Relaxed structures: Ga2Al2NP3

In Ga2Al2NP3, one N atom in 4 was replaced by O, Si or Ge. All runs used one cell of 32 atoms, in which the atoms and the lattice relaxed.

Ga2Al2NP3 (C2), relaxed in PBE (VASP):
{"group": "C2", "cell": {"a": 11.627, "b": 5.251, "c": 5.261, "beta": 116.72}, "sites": [["Al", "4c", 0.1105, 0.3398, 0.3963], ["Ga", "4c", 0.1164, 0.9062, 0.8366], ["N", "2b", 0, 0.1348, 0.5], ["P", "2a", 0, 0.624, 0], ["P", "4c", 0.2498, 0.6246, 0.7437]]}

Ga2Al2NP3 (C2), relaxed in r2SCAN (VASP):
{"group": "C2", "cell": {"a": 11.541, "b": 5.206, "c": 5.217, "beta": 116.72}, "sites": [["Al", "4c", 0.1107, 0.3396, 0.3964], ["Ga", "4c", 0.116, 0.9061, 0.8361], ["N", "2b", 0, 0.1345, 0.5], ["P", "2a", 0, 0.625, 0], ["P", "4c", 0.2498, 0.6246, 0.7449]]}

O substituting for N in Ga2Al2NP3 (C2), 1 in 4, spin-polarized, relaxed in PBE (VASP):
32
Lattice="2.341 5.2815 -4.7376 2.341 -5.2815 -4.7376 -11.62 0 0.0425" pbc="T T T"
Ga 2.949 -0.512 -8.679
P -4.641 0.669 -8.238
Al -0.776 -0.807 -7.572
Al -6.603 1.793 -7.593
O -2.298 -1.754 -7.085
N 3.512 0.704 -7.106
Al -3.821 -0.807 -6.598
Al 2.007 1.793 -6.577
P -5.798 3.312 -5.977
P -5.751 -1.981 -5.928
P 0.044 0.669 -5.932
Ga -7.546 -0.512 -5.491
Ga -1.724 2.16 -5.495
Ga -1.708 -3.241 -5.327
P 2.331 -1.993 -4.757
P -3.504 -4.649 -4.702
P -3.434 0.632 -4.731
P -9.269 3.289 -4.675
Ga -5.23 2.04 -4.106
Ga 0.622 -0.487 -3.96
Ga -5.214 -3.122 -3.938
P -1.14 -1.97 -3.456
P -6.988 0.634 -3.5
P -1.187 3.3 -3.504
Al -3.119 -0.846 -2.84
Al -8.922 1.799 -2.816
N 1.171 0.717 -2.369
N -4.639 -1.928 -2.348
Al -6.16 -0.846 -1.855
Al -0.357 1.799 -1.879
P -2.291 0.634 -1.195
Ga -9.901 -0.487 -0.735

Si substituting for N in Ga2Al2NP3 (C2), 1 in 4, spin-polarized, relaxed in PBE (VASP):
32
Lattice="2.366 5.2976 -4.7461 2.366 -5.2976 -4.7461 -11.9111 0 -0.0403" pbc="T T T"
Ga 3.093 -0.558 -8.727
P -4.877 0.775 -8.377
Al -0.488 -0.645 -7.665
Al -6.879 1.842 -7.731
Si -2.407 -1.972 -7.139
N 3.549 0.707 -7.119
Al -4.325 -0.645 -6.613
Al 2.066 1.842 -6.548
P -5.983 3.308 -6.113
P -6.095 -2.009 -5.948
P 0.064 0.775 -5.901
Ga -7.907 -0.558 -5.551
Ga -1.837 2.164 -5.544
Ga -1.663 -3.277 -5.317
P -3.572 -4.634 -4.771
P 2.225 -2.003 -4.807
P -3.607 0.663 -4.761
P -9.404 3.295 -4.725
Ga -5.516 2.021 -4.215
Ga -5.342 -3.134 -3.989
Ga 0.553 -0.495 -3.966
P -7.242 0.568 -3.595
P -1.084 3.289 -3.584
P -1.196 -1.99 -3.419
Al -3.218 -0.855 -2.871
Al -9.161 1.765 -2.882
N -4.773 -1.927 -2.393
N 1.183 0.704 -2.373
Al -6.327 -0.855 -1.915
Al -0.384 1.765 -1.905
P -2.303 0.568 -1.192
Ga -10.099 -0.495 -0.821

Ge substituting for N in Ga2Al2NP3 (C2), 1 in 4, spin-polarized, relaxed in PBE (VASP):
32
Lattice="2.3681 5.3018 -4.7498 2.3681 -5.3018 -4.7498 -11.9244 0 -0.0417" pbc="T T T"
Ga 3.103 -0.563 -8.735
P -4.888 0.782 -8.388
Al -0.465 -0.633 -7.675
Al -6.892 1.846 -7.743
Ge -2.41 -1.957 -7.145
N 3.552 0.707 -7.125
Al -4.355 -0.633 -6.616
Al 2.072 1.846 -6.548
P -5.993 3.312 -6.127
P -6.11 -2.012 -5.951
P 0.068 0.782 -5.903
Ga -7.923 -0.563 -5.556
Ga -1.84 2.166 -5.549
Ga -1.655 -3.295 -5.301
P -3.576 -4.639 -4.775
P 2.218 -2.005 -4.815
P -3.613 0.663 -4.766
P -9.406 3.297 -4.726
Ga -5.533 2.007 -4.24
Ga -5.348 -3.136 -3.992
Ga 0.552 -0.494 -3.969
P -7.256 0.562 -3.599
P -1.079 3.29 -3.59
P -1.196 -1.99 -3.414
Al -3.223 -0.857 -2.873
Al -9.171 1.765 -2.884
N -4.778 -1.929 -2.396
N 1.184 0.704 -2.375
Al -6.334 -0.857 -1.918
Al -0.385 1.765 -1.907
P -2.3 0.562 -1.193
Ga -10.108 -0.494 -0.823

Ge substituting for N in Ga2Al2NP3 (C2), 1 in 4, spin-polarized, relaxed in r2SCAN (VASP):
32
Lattice="2.349 5.2582 -4.7099 2.349 -5.2582 -4.7099 -11.8295 0 -0.042" pbc="T T T"
Ga 3.074 -0.552 -8.656
P -4.844 0.774 -8.323
Al -6.834 1.831 -7.678
Al -0.468 -0.629 -7.609
Ge -2.391 -1.951 -7.086
N 3.523 0.702 -7.065
Al -4.314 -0.629 -6.562
Al 2.051 1.831 -6.494
P -5.949 3.285 -6.067
P -6.061 -1.992 -5.9
P 0.062 0.774 -5.849
Ga -7.857 -0.552 -5.515
Ga -1.828 2.147 -5.5
Ga -1.638 -3.269 -5.261
P 2.207 -1.982 -4.775
P -3.546 -4.595 -4.737
P -3.585 0.663 -4.725
P -9.339 3.276 -4.687
Ga -5.493 1.989 -4.2
Ga -5.304 -3.111 -3.961
Ga 0.551 -0.492 -3.937
P -7.199 0.556 -3.573
P -1.071 3.266 -3.562
P -1.182 -1.973 -3.394
Al -9.1 1.749 -2.86
Al -3.197 -0.854 -2.85
N -4.74 -1.919 -2.376
N 1.174 0.693 -2.355
Al -6.283 -0.854 -1.902
Al -0.38 1.749 -1.892
P -2.282 0.556 -1.179
Ga -10.032 -0.492 -0.815
